Relaxed structures: FeCl2

In a sheet of FeCl2, every Cl atom was replaced by Br or I. Each began in the structure of FeCl2, and the atoms and the in-plane lattice relaxed within its symmetry.

A sheet of FeCl2, spin-polarized, relaxed in PBE (GPAW):
3
Lattice="3.5296 0 0 -1.7648 3.0567 0 0 0 15.8164" pbc="T T F"
Cl 0 2.038 6.508
Fe 0 0 7.908
Cl 1.765 1.019 9.308

A sheet of FeBr2, spin-polarized, relaxed in PBE (GPAW):
3
Lattice="3.7362 0 0 -1.8681 3.2356 0 0 0 15.9981" pbc="T T F"
Br 0 2.157 6.5
Fe 0 0 7.999
Br 1.868 1.079 9.498

A sheet of FeI2, spin-polarized, relaxed in PBE (GPAW):
3
Lattice="4.0314 0 0 -2.0157 3.4913 0 0 0 16.2749" pbc="T T F"
I 0 2.328 6.523
Fe 0 0 8.137
I 2.016 1.164 9.752

A sheet of FeBr2, held on the lattice of FeCl2, spin-polarized, relaxed in PBE (GPAW):
3
Lattice="3.529 0 0 -1.7645 3.0562 0 0 0 15.8164" pbc="T T F"
Br 0 2.037 6.321
Fe 0 0 7.908
Br 1.765 1.019 9.496
